Relaxed structures: AlAs

One point defect at a time was put into strained AlAs: As-on-Al antisite; As vacancy; Al interstitial. The perfect cell has 32 atoms. Its lattice was held, and the atoms relaxed.

AlAs (Imm2), under -1.6% of biaxial strain in the (110) plane, relaxed in PBEsol (VASP):
{"group": "Imm2", "cell": {"a": 3.95, "b": 4.064, "c": 5.586}, "sites": [["Al", "2a", 0, 0, 0.9976], ["As", "2b", 0, 0.5, 0.7524]]}

A neutral As-on-Al antisite in AlAs (Imm2), under -1.6% of biaxial strain in the (110) plane, 32-atom cell, relaxed in PBEsol (VASP):
{"group": "Fmm2", "cell": {"a": 15.798, "b": 16.255, "c": 11.171}, "sites": [["Al", "4a", 0, 0, 0.4997], ["Al", "8b", 0.25, 0.25, 0.0024], ["Al", "8c", 0, 0.2464, 0.4995], ["Al", "8d", 0.2489, 0, 0.5017], ["Al", "16e", 0.1244, 0.1263, 0.7502], ["Al", "16e", 0.1261, 0.1259, 0.2517], ["As", "4a", 0, 0, 0.005], ["As", "8c", 0, 0.1233, 0.6231], ["As", "8c", 0, 0.135, 0.1296], ["As", "8d", 0.1248, 0, 0.3722], ["As", "8d", 0.1289, 0, 0.8686], ["As", "16e", 0.1257, 0.2499, 0.8746], ["As", "16e", 0.2496, 0.1249, 0.6238]]}

A neutral As vacancy in AlAs (Imm2), under -1.6% of biaxial strain in the (110) plane, 32-atom cell, spin-polarized, relaxed in PBEsol (VASP):
{"group": "Fmm2", "cell": {"a": 15.798, "b": 16.255, "c": 11.171}, "sites": [["Al", "8c", 0, 0.1196, 0.6494], ["Al", "8c", 0, 0.1234, 0.1228], ["Al", "8d", 0.1039, 0, 0.8513], ["Al", "8d", 0.127, 0, 0.3799], ["Al", "16e", 0.124, 0.2487, 0.3789], ["Al", "16e", 0.2481, 0.1232, 0.1231], ["As", "4a", 0, 0, 0.2504], ["As", "8b", 0.25, 0.25, 0.2481], ["As", "8c", 0, 0.2463, 0.25], ["As", "8d", 0.2449, 0, 0.7499], ["As", "16e", 0.1216, 0.1233, 0.5069], ["As", "16e", 0.1224, 0.1208, 0.9904]]}

A neutral Al interstitial in AlAs (Imm2), under -1.6% of biaxial strain in the (110) plane, 32-atom cell, relaxed in PBEsol (VASP):
{"group": "Fmm2", "cell": {"a": 15.798, "b": 16.255, "c": 11.171}, "sites": [["Al", "4a", 0, 0, 0.2497], ["Al", "4a", 0, 0, 0.4917], ["Al", "4a", 0, 0, 0.7553], ["Al", "8b", 0.25, 0.25, 0.2504], ["Al", "8c", 0, 0.2392, 0.7455], ["Al", "8d", 0.2433, 0, 0.2604], ["Al", "16e", 0.125, 0.1246, 0.0028], ["Al", "16e", 0.1266, 0.1278, 0.4991], ["As", "8c", 0, 0.1221, 0.877], ["As", "8c", 0, 0.1341, 0.3651], ["As", "8d", 0.1249, 0, 0.1242], ["As", "8d", 0.1301, 0, 0.628], ["As", "16e", 0.1255, 0.2498, 0.1231], ["As", "16e", 0.2489, 0.1264, 0.8743]]}
